Relaxed structures: NiCu3Al4

One point defect at a time was put into NiCu3Al4: Cu vacancy (8-fold site); Cu vacancy (14-fold site). The perfect cell has 32 atoms. Its lattice was held, and the atoms relaxed.

A neutral Cu vacancy (8-fold site) in NiCu3Al4 (Pmmm), 32-atom cell, relaxed in PBEsol (VASP):
{"group": "Fmm2", "cell": {"a": 8.35, "b": 11.57, "c": 16.643}, "sites": [["Al", "8c", 0, 0.1224, 0.3715], ["Al", "8c", 0, 0.1226, 0.1307], ["Al", "8c", 0, 0.124, 0.6246], ["Al", "8c", 0, 0.1243, 0.8759], ["Al", "16e", 0.2403, 0.1205, 0.2534], ["Al", "16e", 0.2497, 0.1261, 0.4952], ["Cu", "4a", 0, 0, 0.0038], ["Cu", "4a", 0, 0, 0.4994], ["Cu", "4a", 0, 0, 0.7499], ["Cu", "8b", 0.25, 0.25, 0.1248], ["Cu", "8c", 0, 0.2442, 0.75], ["Cu", "8c", 0, 0.2493, 0.0019], ["Cu", "8d", 0.2478, 0, 0.124], ["Ni", "8b", 0.25, 0.25, 0.3729], ["Ni", "8d", 0.249, 0, 0.3753]]}

A neutral Cu vacancy (14-fold site) in NiCu3Al4 (Pmmm), 32-atom cell, relaxed in PBEsol (VASP):
{"group": "Fmmm", "cell": {"a": 8.35, "b": 11.57, "c": 16.643}, "sites": [["Al", "16k", 0.25, 0.1261, 0.25], ["Al", "16m", 0, 0.1237, 0.3702], ["Al", "16m", 0, 0.1246, 0.1262], ["Al", "16o", 0.2366, 0.1202, 0], ["Cu", "4b", 0, 0, 0.5], ["Cu", "8h", 0, 0.2423, 0.5], ["Cu", "16j", 0.25, 0.25, 0.1228], ["Cu", "16n", 0.2475, 0, 0.125], ["Ni", "8c", 0, 0.25, 0.25], ["Ni", "8i", 0, 0, 0.2483]]}
